Relaxed structures: GaAlS3

In GaAlS3, a fraction x of the S atoms was replaced by Se. Every composition used one cell of 10 atoms with 6 of these sites, and the atoms and the lattice relaxed.

GaAlS3 (Cm), relaxed in PBEsol (GPAW):
{"group": "Cm", "cell": {"a": 15.352, "b": 3.618, "c": 6.989, "beta": 102.64}, "sites": [["Al", "2a", 0.3387, 0, 0.6914], ["Al", "2a", 0.4108, 0.5, 0.2034], ["Ga", "2a", 0.0859, 0, 0.813], ["Ga", "2a", 0.1604, 0.5, 0.3264], ["S", "2a", 0.1743, 0, 0.5738], ["S", "2a", 0.1819, 0, 0.1128], ["S", "2a", 0.3219, 0.5, 0.8988], ["S", "2a", 0.3307, 0.5, 0.4459], ["S", "2a", 0.4975, 0, 0.7149], ["S", "2a", 0.4981, 0, 0.2195]]}
